Computed properties of Ba5Sr2Au2 (P-3m1)

The starting structure is a calculated one from the Alexandria database (agm005567964).

We optimised the atoms and lattice with plane-wave r2SCAN in our DFT code, keeping the symmetry. For comparison we relaxed it with PBEsol (our DFT code) and the machine-learned potential MACE-MPA-0.

Computing times, on virtual CPUs of a shared AMD EPYC server
Method | k-points | One run
r2SCAN (our DFT code) | 6×6×1 | 38 s on 1 CPU
r2SCAN (VASP) | 6×6×1 | not given
PBEsol (our DFT code) | 6×6×1 | 28 s on 1 CPU
r2SCAN+D3(BJ)-ATM+SOC (our DFT code) | 6×6×1 | 33 s on 2 CPUs
HSE06 (our DFT code) | 4×4×1 | 30 s on 2 CPUs
HSE06 (VASP) | 4×4×1 | not given
MACE-MPA-0 | n/a | under 1 s on 1 CPU
One run is the wall time to compute the 9-atom cell from scratch, at fixed geometry with those k-points, plus any analysis of its bands, orbitals and charges, which differs between methods.

The crystal is trigonal (P-3m1). Its primitive cell in JSON:
{"lattice_angstrom": [[4.5842, 0.0, 0.0], [-2.2921, 3.97, 0.0], [0.0, 0.0, 26.212]], "species": ["Sr", "Sr", "Ba", "Ba", "Ba", "Ba", "Ba", "Au", "Au"], "fractional": [[0.0, 0.0, 0.2906], [0.0, 0.0, 0.7094], [0.0, 0.0, 0.0], [0.3333, 0.6667, 0.1473], [0.6667, 0.3333, 0.8527], [0.3333, 0.6667, 0.5726], [0.6667, 0.3333, 0.4274], [0.3333, 0.6667, 0.923], [0.6667, 0.3333, 0.077]]}

At 0 K, PBEsol finds no imaginary vibration at the zone centre.

Property | r2SCAN | PBEsol | MACE-MPA-0
Formation energy (eV/atom) | −0.325 | −0.266 | −0.291
Volume per atom (Å³) | 53.01 | 48.75 | 52.15
Bulk modulus (GPa) | n/a | 13 | 10
Shear modulus (GPa) | n/a | 5 | 5
Debye temperature from elasticity (K) | n/a | 96 | 93
Highest TO phonon at Γ (cm⁻¹) | n/a | 94 | 81

It has no band gap in r2SCAN.